Relaxed structures: TiVW2N2

Films of TiVW2N2 with (100) faces were cut to different thicknesses. Each has the bulk's composition, and bare surfaces. Indices refer to the conventional cell of the ordered crystal (Imm2). On the tetragonal axes of the simpler crystal in which Ti and V aren't told apart, (100) is of the type {100}. The in-plane lattice was held at the bulk's, and all atoms relaxed.

The (100) surface of TiVW2N2 (Imm2), 4.2 Å film, relaxed in PBE (VASP):
12
Lattice="4.2303 0 0 0 7.8433 0 0 0 15.111" pbc="T T F"
N 2.115 3.796 6.153
N 0 6.021 6.296
Ti 0 3.894 6.386
W 2.115 5.893 6.551
W 2.115 1.799 6.722
V 0 0.166 6.821
V 2.115 4.088 8.29
W 0 5.721 8.389
W 0 1.971 8.56
Ti 2.115 7.816 8.725
N 2.115 2.099 8.815
N 0 7.717 8.958

The (100) surface of TiVW2N2 (Imm2), 6.3 Å film, relaxed in PBE (VASP):
18
Lattice="4.2303 0 0 0 7.8433 0 0 0 17.2219" pbc="T T F"
N 2.115 3.825 6.298
N 0 5.99 6.35
Ti 0 3.926 6.466
W 2.115 1.779 6.62
W 2.115 5.873 6.563
V 0 0.153 6.686
N 0 0.041 8.611
N 2.115 1.973 8.611
W 0 2.227 8.611
V 2.115 3.992 8.611
W 0 5.755 8.611
Ti 2.115 7.627 8.611
V 0 0.153 10.536
W 2.115 1.779 10.602
W 2.115 5.873 10.659
Ti 0 3.926 10.756
N 2.115 3.825 10.924
N 0 5.99 10.872

The (100) surface of TiVW2N2 (Imm2), 8.4 Å film, relaxed in PBE (VASP):
24
Lattice="4.2303 0 0 0 7.8433 0 0 0 19.3329" pbc="T T F"
N 2.115 3.817 6.248
N 0 6.002 6.305
Ti 0 3.93 6.431
W 2.115 5.884 6.537
V 0 0.135 6.722
W 2.115 1.785 6.652
W 0 5.718 8.545
W 0 2.138 8.577
V 2.115 4.043 8.574
Ti 2.115 7.692 8.642
N 0 0.015 8.698
N 2.115 1.98 8.668
N 2.115 3.936 10.635
Ti 0 3.771 10.691
N 0 5.902 10.665
V 0 0.121 10.759
W 2.115 1.796 10.788
W 2.115 6.059 10.756
V 2.115 4.056 12.611
W 0 5.707 12.681
W 0 1.962 12.796
Ti 2.115 0.008 12.902
N 2.115 2.081 13.027
N 0 7.738 13.085
